Computed properties of PdV2O6 (C2/m)

This crystal was modelled from CuV2O6 (P-1) by replacing Cu by Pd.

How was it computed?
Structure relaxed by PBEsol in our DFT code. Also run on that structure: the hybrid HSE06 (Quantum ESPRESSO). Relaxed separately: the machine-learned potential MACE-MPA-0.

Computing times, on virtual CPUs of a shared AMD EPYC server
Method | k-points | One run
PBEsol (our DFT code) | 8×6×4 | 40 s on 1 CPU
r2SCAN (our DFT code) | 8×6×4 | 32 s on 1 CPU
rMS-RPBEl (VASP) | 8×6×4 | not given
TPSSh (VASP) | 4×3×2 | not given
HSE06 (Quantum ESPRESSO) | 4×3×2 | not given
MACE-MPA-0 | n/a | under 1 s on 1 CPU
PBEsol+DMFT (w2dynamics) | 10×6×10 | not given
One run is the wall time to compute the 9-atom cell from scratch, at fixed geometry with those k-points, plus any analysis of its bands, orbitals and charges, which differs between methods. DMFT's k-points and times are for primitive cells, which can have fewer atoms, and one run covers its bands and all the iterations of its loop.

An atom moved by 0.8 Å as the cell relaxed, so its bonds may not be those that it was built with. The cell's proportions changed by 45% as it relaxed. The HSE06 k-mesh misses a band edge, which was reached by a step of 0.27 eV along the PBEsol bands.

Where are the atoms?
The crystal is monoclinic (C2/m). Its primitive cell in extended XYZ format, in Å:
9
Lattice="3.535 -0.444 0.3972 0.7141 5.2176 -0.523 1.0974 0.6788 7.1689" pbc="T T T"
O 1.833 4.697 5.113
O 3.513 0.755 1.93
O 1.417 2.166 5.989
O 3.93 3.286 1.054
O 1.874 2.865 2.704
O 3.473 2.588 4.34
V 1.685 3.106 4.651
V 3.661 2.346 2.392
Pd 0 0 0

V has 5 O at 1.66 to 1.97 Å; Pd has 4 O at 1.93 to 1.95 Å.

What is known of its stability?
At 0 K, PBEsol finds no imaginary vibration at the zone centre, though r2SCAN in our DFT code finds almost no stiffness against one strain.

What does the calculation predict?
Property | Method and value
Band gap (eV) | PBEsol gives 1.36, HSE06 gives 2.70
Formation energy (eV/atom) | PBEsol gives −1.936
Volume per atom (Å³) | PBEsol gives 14.88, MACE-MPA-0 gives 16.72
Bulk modulus (GPa) | PBEsol gives 53
Harmonic-mean electron mass (m_e) | PBEsol gives 1.738
Harmonic-mean hole mass (m_e) | PBEsol gives 1.68

In PBEsol the gap is indirect; the valence edge is mainly Pd d. Dynamical mean-field theory (PBEsol+DMFT in w2dynamics; U = 5.2 eV and J = 0.7 eV on Pd d; U = 5.8 eV and J = 0.64 eV on V d; a static U of 8 eV on O p) describes the paramagnet at 600 K. Such results depend on U and J, and a gap is typically 0.6 eV off. The paramagnet is an insulator, whose states are 85% V and Pd d just below the gap and 81% just above. It has a gap of about 1.7 eV and no large unscreened d moment.